Relaxed structures from a DFT study of C on O's site in HfSiO4 (I41/amd)

They can include metastable forms and reference structures, such as a clean host or a free molecule. Learned potentials proposed many of the starting structures, and made any amorphous part.

A periodic cell (CHf42O167Si42, charge +1, atomic moments summing to 0.6 μB), relaxed in r2SCAN:
252
Lattice="-13.1625 0 5.9708 -6.5812 -13.1625 0 3.2906 3.2906 14.927" pbc="T T T"
O -4.513 -8.226 0.336
Si -3.287 -4.939 0.747
O -6.582 -10.276 1.135
C 0.001 0.26 1.431
O -9.836 -12.733 1.843
O -3.291 -6.154 1.828
O -3.28 -3.719 1.825
Si -6.58 -4.919 2.246
Hf -3.305 -1.65 2.244
Si -6.584 -11.319 2.353
O -1.219 -1.654 2.642
O -7.794 -8.224 2.659
O -5.368 -8.223 2.659
O -5.366 -1.639 2.658
O -11.952 -11.52 3.325
O -7.797 -4.926 3.323
O -5.363 -4.924 3.322
O -7.821 -11.38 3.374
O -5.346 -11.385 3.372
Si -6.581 -8.207 3.745
Hf -9.869 -4.937 3.733
Hf -3.293 -4.936 3.736
Si -6.585 -1.642 3.735
Hf -9.899 -11.506 3.755
O -9.872 -7.008 4.149
O -3.293 -7.006 4.147
O -9.87 -2.861 4.145
O -3.286 -2.854 4.142
O -3.284 -0.422 4.149
O -9.885 -9.438 4.152
O -13.169 -9.463 4.811
O -6.581 -9.418 4.838
O -13.165 -7.037 4.808
O -6.582 -6.991 4.819
O -6.584 -2.856 4.815
O -6.586 -0.427 4.815
O -0.003 -0.394 4.792
Hf -13.176 -11.527 5.237
Si -9.876 -8.222 5.232
Hf -13.162 -4.995 5.206
Hf -6.583 -4.925 5.231
Si -9.869 -1.645 5.223
Si -3.287 -1.64 5.228
Hf -6.584 -11.493 5.285
O -15.269 -11.524 5.638
O -11.099 -11.517 5.647
O -11.095 -4.943 5.639
O -8.659 -4.931 5.641
O -4.507 -4.927 5.638
O -2.073 -4.927 5.637
O -17.726 -11.56 5.685
O -8.664 -11.515 5.66
O -15.241 -8.237 6.307
O -11.093 -8.231 6.309
O -8.658 -8.222 6.31
O -4.506 -8.222 6.309
O -11.095 -1.656 6.294
O -8.66 -1.637 6.311
O -4.506 -1.641 6.304
O -2.069 -1.639 6.305
Hf -13.163 -1.83 6.649
Si -16.473 -11.52 6.731
Si -9.884 -11.516 6.732
Hf -13.165 -8.256 6.721
Hf -6.583 -8.21 6.727
Si -9.877 -4.938 6.719
Si -3.29 -4.929 6.717
Hf -6.577 -1.647 6.72
O -13.172 -10.316 7.135
O -6.583 -10.297 7.147
O -13.164 -6.204 7.133
O -6.582 -6.144 7.135
O -13.162 -3.803 7.131
O -6.584 -3.714 7.135
O -6.591 0.422 7.136
O -0.001 0.434 7.14
O -16.456 -10.299 7.801
O -9.879 -10.299 7.808
O -9.875 -6.151 7.801
O -3.29 -6.145 7.795
O -9.884 -3.717 7.797
O -3.29 -3.713 7.798
O -9.909 0.429 7.813
O -3.299 0.43 7.807
Si -13.162 -11.527 8.219
Hf -16.45 -8.224 8.215
Hf -9.875 -8.226 8.215
Hf -3.288 -8.221 8.204
Si -13.163 -5.006 8.224
Si -6.583 -4.93 8.215
Hf -9.855 -1.65 8.215
Hf -3.29 -1.64 8.215
Si 0 1.647 8.227
O -14.38 -8.24 8.629
O -11.947 -8.241 8.63
O -7.798 -8.223 8.626
O -5.364 -8.221 8.626
O -11.948 -1.638 8.61
O -7.796 -1.643 8.629
O -5.365 -1.644 8.624
O -1.213 -1.643 8.623
O -14.379 -11.522 9.296
O -11.947 -11.521 9.297
O -14.38 -4.961 9.295
O -11.946 -4.961 9.295
O -7.799 -4.93 9.293
O -5.366 -4.932 9.293
O -1.217 1.645 9.301
O 1.219 1.645 9.299
Hf -16.429 -11.507 9.727
Si -13.163 -8.235 9.709
Si -6.581 -8.223 9.705
Hf -9.87 -4.939 9.706
Hf -3.29 -4.925 9.695
Si -13.165 -1.624 9.7
Si -6.577 -1.644 9.708
Si 0.002 -1.646 9.704
Hf -3.293 1.648 9.71
O -16.444 -9.437 10.123
O -9.868 -9.442 10.123
O -9.87 -7.009 10.12
O -3.289 -7 10.106
O -9.879 -2.856 10.113
O -3.289 -2.855 10.116
O -9.878 -0.424 10.12
O -3.289 -0.425 10.12
O -13.162 -9.448 10.792
O -6.579 -9.44 10.787
O -13.162 -7.014 10.786
O -6.582 -7.01 10.788
O -6.581 -2.861 10.786
O -13.16 -2.846 10.772
O -6.58 -0.428 10.787
O 0.004 -0.431 10.786
Si -16.452 -8.22 11.2
Si -9.872 -8.225 11.2
Si -3.291 -8.218 11.173
Hf -13.161 -4.937 11.198
Hf -6.579 -4.933 11.198
Si -9.874 -1.642 11.198
Si -3.29 -1.641 11.198
Hf -6.573 1.644 11.206
Hf 0 1.642 11.199
O -17.666 -11.518 11.63
O -15.232 -11.516 11.616
O -11.086 -4.932 11.609
O -8.652 -4.938 11.611
O -4.506 -4.922 11.604
O -2.072 -4.924 11.602
O -4.503 1.649 11.614
O -2.07 1.65 11.614
O 2.074 1.652 11.608
O -15.236 -8.221 12.28
O -11.083 -8.225 12.283
O -8.653 -8.225 12.28
O -4.503 -8.212 12.266
O -11.093 -1.639 12.276
O -8.657 -1.646 12.276
O -4.506 -1.642 12.279
O -2.073 -1.642 12.278
Hf -13.159 -8.226 12.69
Hf -6.593 -8.232 12.679
Si -9.869 -4.936 12.689
Si -3.289 -4.91 12.676
Hf -0.001 -1.652 12.689
Hf -13.162 -1.645 12.691
Hf -6.581 -1.648 12.691
Si -9.864 1.645 12.702
Si -3.286 1.653 12.692
O -13.158 -10.301 13.107
O -6.574 -10.298 13.104
O -6.561 -6.166 13.115
O -13.16 -6.149 13.098
O -13.16 -3.717 13.097
O -6.578 -3.726 13.102
O -6.578 0.428 13.105
O 0.001 0.427 13.102
O -3.289 -6.136 13.747
O -16.447 -10.3 13.777
O -9.865 -10.295 13.773
O -9.866 -6.153 13.769
O -9.871 -3.72 13.768
O -3.288 -3.707 13.77
O -9.864 0.428 13.779
O -3.286 0.437 13.772
Hf -3.288 -8.181 14.092
Hf -9.866 -8.223 14.188
Si -13.16 -4.933 14.179
Si -6.576 -4.94 14.185
Hf -9.869 -1.648 14.183
Hf -3.289 -1.63 14.181
Si -6.578 1.645 14.184
Si -0.002 1.644 14.179
O -5.305 -8.273 14.646
O -14.375 -8.224 14.594
O -11.939 -8.225 14.597
O -7.764 -8.231 14.593
O -11.945 -1.645 14.594
O -7.795 -1.649 14.595
O -5.362 -1.645 14.597
O -1.213 -1.644 14.595
O -14.376 -4.934 15.259
O -11.944 -4.936 15.26
O -7.793 -4.938 15.263
O -5.357 -4.935 15.263
O -7.793 1.644 15.265
O -5.362 1.646 15.264
O 1.225 1.633 15.251
O -1.21 1.654 15.267
Si -13.159 -8.226 15.672
Si -6.562 -8.23 15.687
Hf -9.869 -4.938 15.67
Hf -3.29 -4.889 15.67
Si -6.579 -1.648 15.675
Hf -9.867 1.642 15.676
Hf -3.292 1.651 15.674
O -16.452 -9.442 16.083
O -9.864 -9.441 16.089
O -9.865 -7.012 16.087
O -9.871 -2.867 16.083
O -3.289 -2.845 16.092
O -9.871 -0.432 16.093
O -3.287 -0.417 16.089
O -13.162 -9.441 16.756
O -13.161 -7.012 16.756
O -6.58 -7.008 16.756
O -13.163 -2.863 16.755
O -6.576 -2.863 16.756
O -6.583 -0.431 16.756
Si -9.872 -8.226 17.168
Hf -13.162 -4.937 17.164
Hf -6.584 -4.934 17.171
Si -9.871 -1.654 17.164
Hf -6.578 1.642 17.165
O -11.092 -4.953 17.578
O -8.657 -4.947 17.578
O -8.652 1.652 17.578
O -4.508 1.651 17.581
O -15.24 -8.214 18.235
O -11.091 -8.23 18.248
O -11.087 -1.666 18.245
O -8.655 -1.666 18.245
Hf -13.151 -8.233 18.648
Si -9.875 -4.96 18.654
Si -9.87 1.653 18.651
O -13.182 -6.169 19.084
O -13.162 -3.729 19.072
O -6.586 2.865 19.074
O -9.871 0.4 19.701
O -9.872 2.865 19.74
Si -13.166 -4.943 20.154
O -11.941 -1.654 20.565

A periodic cell (CHf42O167Si42, charge +3, atomic moments summing to 0.6 μB), relaxed in r2SCAN:
252
Lattice="-13.1625 0 5.9708 -6.5812 -13.1625 0 3.2906 3.2906 14.927" pbc="T T T"
O -4.508 -8.278 0.352
Si -3.281 -4.941 0.742
O -6.679 -10.679 1.136
O -9.892 -12.748 1.787
O -3.285 -6.155 1.823
O -3.286 -3.719 1.817
C -6.951 -11.727 1.969
Si -6.574 -4.938 2.238
Hf -3.345 -1.651 2.216
O -7.778 -8.251 2.63
O -5.356 -8.278 2.646
O -1.224 -1.745 2.56
O -5.372 -1.656 2.656
O -7.756 -11.481 3.025
O -11.94 -11.533 3.32
O -7.788 -4.939 3.318
O -5.357 -4.922 3.316
Hf -9.858 -11.51 3.656
Si -6.573 -8.222 3.723
Hf -9.859 -4.951 3.724
Hf -3.294 -4.911 3.728
Si -6.588 -1.651 3.734
O -9.844 -9.452 4.117
O -9.862 -7.021 4.133
O -3.293 -6.965 4.148
O -3.266 -2.844 4.135
O -3.229 -0.426 4.101
O -9.845 -2.874 4.154
O 0.159 -0.142 4.283
O -13.172 -9.475 4.818
O -6.585 -9.413 4.83
O -13.155 -7.053 4.814
O -6.563 -7 4.794
O -6.583 -2.858 4.823
O -6.569 -0.441 4.82
Hf -13.151 -11.537 5.243
Si -9.858 -8.241 5.209
Hf -13.152 -5.02 5.191
Hf -6.571 -4.935 5.22
Si -9.889 -1.659 5.227
Si -3.24 -1.622 5.208
Hf -6.499 -11.388 5.265
O -8.597 -11.516 5.537
O -17.747 -11.453 5.608
O -11.052 -11.53 5.607
O -11.089 -4.953 5.636
O -8.648 -4.943 5.641
O -4.495 -4.904 5.635
O -2.056 -4.908 5.633
O -15.3 -11.635 5.742
O -11.077 -8.252 6.29
O -15.236 -8.235 6.321
O -8.643 -8.22 6.29
O -4.499 -8.203 6.315
O -11.113 -1.729 6.304
O -8.679 -1.593 6.338
O -4.452 -1.629 6.294
O -1.985 -1.596 6.251
Hf -13.24 -1.838 6.605
Si -16.579 -11.46 6.726
Si -9.809 -11.523 6.657
Hf -13.151 -8.262 6.719
Hf -6.576 -8.191 6.734
Si -9.87 -4.965 6.706
Si -3.276 -4.907 6.714
Hf -6.527 -1.649 6.694
O 0.029 0.41 7.049
O -13.149 -10.326 7.13
O -6.558 -10.304 7.14
O -13.153 -6.186 7.129
O -6.569 -6.133 7.124
O -13.119 -3.762 7.134
O -6.582 -3.701 7.137
O -6.532 0.409 7.129
O -9.805 -10.313 7.752
O -9.875 -6.16 7.803
O -3.285 -6.121 7.794
O -9.877 -3.732 7.791
O -3.259 -3.685 7.787
O -3.224 0.427 7.752
O -10.489 0.453 7.794
O -16.393 -10.321 7.854
Si -13.111 -11.539 8.207
Hf -16.431 -8.21 8.211
Hf -9.863 -8.245 8.189
Hf -3.279 -8.2 8.222
Si -13.152 -4.99 8.217
Si -6.574 -4.922 8.212
Hf -9.777 -1.739 8.181
Hf -3.275 -1.628 8.213
Si 0.041 1.605 8.186
O -12.008 -1.322 8.52
O -11.936 -8.255 8.618
O -14.367 -8.234 8.626
O -7.792 -8.215 8.607
O -5.361 -8.214 8.619
O -1.188 -1.662 8.636
O -7.785 -1.618 8.624
O -5.35 -1.644 8.608
Si -12.058 0.469 8.675
O -14.34 -11.582 9.274
O -11.899 -11.518 9.282
O -14.365 -4.926 9.291
O -11.94 -4.924 9.295
O -7.8 -4.924 9.282
O -5.359 -4.924 9.292
O -1.176 1.597 9.263
O 1.253 1.601 9.269
O -18.288 -11.366 9.537
Hf -9.824 -11.517 9.669
Si -13.148 -8.244 9.704
Si -6.58 -8.224 9.694
Hf -9.858 -4.97 9.718
Hf -3.283 -4.92 9.702
Si 0.019 -1.665 9.739
Si -13.257 -1.639 9.658
Si -6.552 -1.64 9.704
Hf -16.279 -11.368 9.903
O -9.859 -9.452 10.09
O -9.884 -7.018 10.111
O -3.29 -6.993 10.097
O -3.28 -2.853 10.112
O -9.931 -2.82 10.073
O -9.894 -0.389 10.07
O -3.277 -0.427 10.097
O -16.378 -9.369 10.166
O -13.166 -9.46 10.785
O -6.582 -9.451 10.76
O -13.147 -7.013 10.773
O -6.594 -7.009 10.774
O -6.578 -2.86 10.772
O -13.117 -2.739 10.789
O -6.551 -0.425 10.781
O 0.026 -0.442 10.795
Si -9.883 -8.242 11.182
Si -3.297 -8.209 11.166
Si -16.434 -8.143 11.23
Hf -13.156 -4.973 11.193
Hf -6.572 -4.938 11.197
Si -9.888 -1.606 11.178
Si -3.281 -1.637 11.192
Hf -6.488 1.636 11.22
Hf 0.011 1.639 11.181
O -11.088 -4.925 11.602
O -8.662 -4.925 11.594
O -4.5 -4.934 11.619
O -2.069 -4.949 11.627
O -4.467 1.647 11.602
O -2.051 1.645 11.586
O 2.078 1.695 11.631
O -17.595 -11.474 11.747
O -15.159 -11.489 11.681
O -4.52 -8.201 12.242
O -8.664 -1.63 12.245
O -15.22 -8.171 12.301
O -11.095 -8.243 12.266
O -8.668 -8.233 12.258
O -11.11 -1.58 12.257
O -4.499 -1.642 12.27
O -2.067 -1.641 12.272
Hf -13.152 -8.242 12.707
Hf -6.619 -8.232 12.663
Si -9.87 -4.931 12.687
Si -3.287 -4.918 12.701
Hf -6.569 -1.653 12.684
Hf 0.002 -1.662 12.699
Si -3.254 1.648 12.684
Hf -13.129 -1.711 12.809
Si -9.789 1.659 12.786
O -13.127 -10.31 13.118
O -6.608 -10.307 13.079
O -13.153 -6.161 13.089
O -6.585 -6.157 13.094
O -13.15 -3.745 13.103
O -6.575 -3.723 13.094
O -6.552 0.423 13.107
O -0.004 0.417 13.09
O -16.372 -10.28 13.832
O -9.856 -10.302 13.767
O -9.871 -6.149 13.764
O -3.304 -6.129 13.811
O -9.877 -3.707 13.754
O -3.279 -3.714 13.79
O -9.791 0.423 13.822
O -3.27 0.431 13.759
Hf -3.352 -8.17 14.067
Hf -9.881 -8.229 14.179
Si -13.156 -4.967 14.192
Si -6.579 -4.941 14.175
Hf -9.834 -1.649 14.197
Hf -3.281 -1.636 14.174
Si -6.564 1.634 14.196
Si -0.034 1.64 14.152
O -5.393 -8.271 14.542
O -14.37 -8.227 14.61
O -11.946 -8.23 14.598
O -7.819 -8.231 14.567
O -11.931 -1.67 14.616
O -7.781 -1.654 14.584
O -5.351 -1.653 14.592
O -1.204 -1.652 14.589
O 1.198 1.638 15.221
O -5.358 -4.952 15.257
O -14.372 -4.947 15.267
O -11.941 -4.949 15.264
O -7.795 -4.929 15.254
O -7.774 1.637 15.287
O -5.352 1.631 15.274
O -1.226 1.636 15.256
Si -6.6 -8.237 15.637
Si -13.155 -8.236 15.687
Hf -9.869 -4.95 15.674
Hf -3.297 -4.918 15.701
Si -6.567 -1.653 15.671
Hf -3.301 1.644 15.668
Hf -9.845 1.651 15.707
O -9.886 -9.452 16.097
O -16.46 -9.435 16.09
O -9.886 -7.021 16.097
O -9.854 -2.871 16.079
O -3.273 -2.882 16.098
O -9.864 -0.433 16.115
O -3.286 -0.44 16.077
O -6.618 -7.017 16.711
O -6.568 -2.872 16.748
O -13.151 -9.45 16.771
O -13.152 -7.024 16.772
O -13.158 -2.882 16.774
O -6.583 -0.44 16.758
Si -9.881 -8.237 17.179
Hf -13.156 -4.955 17.182
Hf -6.587 -4.943 17.152
Si -9.864 -1.666 17.169
Hf -6.57 1.634 17.174
O -11.087 -4.95 17.582
O -8.652 -4.961 17.58
O -4.512 1.642 17.589
O -8.65 1.671 17.615
O -15.254 -8.215 18.226
O -11.084 -8.243 18.292
O -11.079 -1.69 18.253
O -8.651 -1.675 18.256
Hf -13.166 -8.243 18.663
Si -9.87 -4.976 18.654
Si -9.873 1.673 18.674
O -13.139 -6.179 19.094
O -13.166 -3.737 19.091
O -6.618 2.855 19.092
O -9.902 0.404 19.712
O -9.872 2.85 19.842
Si -13.161 -4.955 20.165
O -11.924 -1.646 20.574

A periodic cell (CHf42O167Si42, charge +6), relaxed in r2SCAN:
252
Lattice="-13.1625 0 5.9708 -6.5812 -13.1625 0 3.2906 3.2906 14.927" pbc="T T T"
O -4.529 -8.145 0.299
Si -3.291 -4.857 0.7
O -6.408 -10.358 1.555
C -7.467 -11.083 1.786
O -3.291 -6.086 1.782
O -3.284 -3.685 1.816
O -10 -12.737 1.887
Si -6.573 -4.877 2.232
Hf -3.313 -1.649 2.239
O -5.357 -8.336 2.597
O -7.812 -8.133 2.555
O -1.186 -1.584 2.597
O -5.364 -1.625 2.655
O -7.844 -11.454 2.9
Si -5.098 -10.032 3.014
O -7.784 -4.932 3.311
O -5.357 -4.944 3.308
O -11.999 -11.516 3.365
Si -6.681 -8.136 3.672
Hf -9.874 -4.912 3.722
Hf -3.287 -4.897 3.746
Si -6.586 -1.619 3.729
Hf -10.007 -11.517 3.772
O -9.834 -9.438 4.118
O -3.318 -7.069 4.068
O -9.868 -7.005 4.122
O -9.871 -2.838 4.14
O -3.278 -2.848 4.128
O -3.261 -0.419 4.15
O -6.357 -9.642 4.278
O -13.168 -9.461 4.803
O -6.59 -7.068 4.827
O -13.175 -7.043 4.797
O -6.579 -2.846 4.799
O -6.601 -0.411 4.822
O -0.006 -0.423 4.782
Si -9.845 -8.224 5.198
Hf -13.16 -4.994 5.177
Hf -6.588 -4.88 5.216
Si -9.87 -1.625 5.221
Si -3.276 -1.641 5.226
Hf -6.465 -11.637 5.286
Hf -13.191 -11.521 5.273
O -8.6 -11.506 5.515
O -11.062 -11.512 5.638
O -11.096 -4.955 5.624
O -4.512 -4.951 5.612
O -8.654 -4.943 5.616
O -2.088 -4.945 5.602
O -17.77 -11.624 5.702
O -15.31 -11.395 5.716
O -8.59 -8.268 6.23
O -15.255 -8.243 6.275
O -11.054 -8.238 6.285
O -4.582 -8.247 6.267
O -2.054 -1.662 6.292
O -11.099 -1.624 6.3
O -8.664 -1.645 6.314
O -4.5 -1.639 6.293
Si -9.79 -11.518 6.673
Hf -13.113 -8.258 6.668
Si -9.873 -4.965 6.695
Si -3.294 -4.946 6.698
Hf -13.157 -1.869 6.734
Hf -6.569 -1.635 6.718
Si -16.537 -11.533 6.763
Hf -6.597 -8.141 6.808
O -6.539 -10.291 7.035
O -13.137 -10.304 7.126
O -13.191 -6.217 7.112
O -6.585 -6.12 7.126
O -13.161 -3.805 7.123
O -6.582 -3.703 7.105
O -6.593 0.44 7.13
O 0.036 0.437 7.12
O -9.801 -10.301 7.749
O -3.211 0.428 7.747
O -16.921 -10.237 7.795
O -9.853 -6.188 7.766
O -3.292 -6.18 7.754
O -9.892 -3.747 7.772
O -3.295 -3.733 7.78
O -9.812 0.45 7.854
Hf -16.325 -8.033 8.08
Si -13.124 -11.514 8.214
Si -6.537 -11.482 8.186
Hf -9.892 -8.25 8.196
Hf -3.296 -8.239 8.179
Si -13.169 -5.029 8.212
Si -6.588 -4.896 8.206
Hf -9.84 -1.718 8.184
Hf -3.28 -1.647 8.192
O -14.399 -8.301 8.618
O -11.961 -8.246 8.59
O -7.808 -8.217 8.592
O -5.377 -8.213 8.604
O -7.793 -1.655 8.621
O -11.95 -1.614 8.574
O -5.359 -1.624 8.61
O -1.203 -1.65 8.604
O -14.362 -11.466 9.276
O -11.908 -11.533 9.28
O -14.396 -4.976 9.266
O -11.952 -4.993 9.274
O -7.806 -4.917 9.276
O -5.37 -4.915 9.277
O -1.176 1.68 9.254
O 1.254 1.674 9.274
O -18.344 -11.598 9.419
Si -13.157 -8.257 9.688
Si -6.598 -8.217 9.668
Hf -9.875 -4.99 9.686
Hf -3.3 -4.916 9.674
Si -13.152 -1.644 9.68
Si -6.569 -1.635 9.697
Si 0.008 -1.641 9.689
Hf -3.242 1.634 9.665
Hf -16.281 -11.802 9.879
O -16.82 -9.527 10.033
O -9.892 -9.459 10.086
O -9.899 -7.043 10.093
O -3.347 -6.996 10.086
O -9.893 -2.946 10.099
O -3.295 -2.859 10.104
O -9.834 -0.572 10.144
O -3.269 -0.42 10.084
O -6.602 -9.434 10.739
O -6.615 -7.001 10.736
O -13.16 -2.869 10.74
O -13.148 -9.468 10.765
O -13.195 -7.035 10.754
O -6.566 -2.849 10.779
O -6.598 -0.415 10.774
O 0.019 -0.42 10.769
Si -16.558 -8.261 11.142
Si -3.361 -8.21 11.136
Si -9.937 -8.252 11.171
Hf -13.161 -4.955 11.18
Hf -6.591 -4.902 11.174
Si -9.868 -1.792 11.23
Si -3.287 -1.631 11.169
Hf -6.483 1.637 11.225
Hf 0.033 1.633 11.178
O -11.096 -4.977 11.598
O -8.655 -4.973 11.601
O -4.521 -4.963 11.599
O -2.083 -4.947 11.604
O -4.456 1.657 11.601
O -2.027 1.678 11.588
O 2.093 1.692 11.644
O -17.591 -11.62 11.701
O -15.176 -11.561 11.652
O -15.302 -8.347 12.162
O -11.132 -8.244 12.268
O -8.72 -8.237 12.264
O -4.526 -8.21 12.322
O -11.096 -1.694 12.276
O -8.649 -1.724 12.288
O -4.5 -1.61 12.258
O -2.074 -1.625 12.256
Hf -6.713 -8.221 12.513
Hf -13.203 -8.244 12.646
Si -9.877 -4.966 12.674
Si -3.306 -4.925 12.658
Hf -13.16 -1.693 12.707
Hf -6.574 -1.648 12.691
Hf 0.003 -1.626 12.662
Si -3.237 1.682 12.671
Si -9.793 1.607 12.77
O -13.15 -10.305 13.099
O -6.507 -10.244 13.092
O -13.199 -6.177 13.073
O -6.547 -6.195 13.079
O -13.172 -3.745 13.073
O -6.574 -3.74 13.086
O -6.545 0.428 13.11
O 0.019 0.466 13.089
O -3.33 -3.694 13.735
O -16.411 -10.309 13.79
O -9.831 -10.268 13.758
O -9.863 -6.183 13.759
O -3.286 -6.13 13.81
O -9.883 -3.752 13.76
O -9.795 0.396 13.827
O -3.256 0.471 13.755
Hf -3.145 -8.197 13.93
Si -6.602 -4.966 14.147
Hf -3.287 -1.558 14.126
Hf -9.946 -8.224 14.181
Si -13.181 -4.961 14.157
Hf -9.859 -1.675 14.196
Si -6.562 1.647 14.191
Si 0.023 1.687 14.166
O -7.467 -8.224 14.493
O -14.402 -8.229 14.556
O -11.96 -8.225 14.58
O -11.938 -1.65 14.584
O -7.782 -1.643 14.587
O -5.34 -1.642 14.591
O -1.22 -1.608 14.565
O -11.961 -4.957 15.235
O -5.371 -5.003 15.227
O -14.392 -4.945 15.245
O -7.805 -4.936 15.243
O -7.775 1.654 15.285
O -5.34 1.668 15.261
O -1.193 1.679 15.251
O 1.24 1.694 15.262
Si -13.189 -8.223 15.647
O -4.815 -8.132 15.555
Hf -9.898 -4.933 15.645
Hf -3.343 -4.741 15.555
Si -6.567 -1.622 15.661
Hf -9.842 1.631 15.712
Hf -3.277 1.67 15.666
Si -6.614 -8.215 15.816
O -16.509 -9.436 16.073
O -9.838 -9.415 16.072
O -9.84 -7.017 16.071
O -9.871 -2.87 16.075
O -3.254 -2.82 16.078
O -9.865 -0.425 16.118
O -3.28 -0.393 16.071
O -13.169 -9.426 16.746
O -13.177 -7.012 16.736
O -13.167 -2.855 16.739
O -6.572 -2.846 16.735
O -6.729 -6.973 16.805
O -6.572 -0.416 16.754
Hf -13.178 -4.92 17.128
Si -9.886 -8.215 17.167
Hf -6.668 -4.873 17.152
Si -9.868 -1.659 17.163
Hf -6.566 1.653 17.166
O -11.116 -4.975 17.561
O -8.685 -4.931 17.566
O -8.646 1.725 17.638
O -4.504 1.683 17.574
O -15.257 -8.208 18.173
O -11.081 -1.669 18.245
O -8.653 -1.669 18.244
O -11.104 -8.218 18.252
Hf -13.111 -8.218 18.601
Si -9.905 -4.961 18.637
Si -9.868 1.684 18.709
O -13.153 -3.711 19.039
O -13.232 -6.175 19.072
O -6.564 2.908 19.094
O -9.864 0.429 19.75
O -9.895 2.897 19.87
Si -13.188 -4.925 20.102
O -11.937 -1.613 20.544
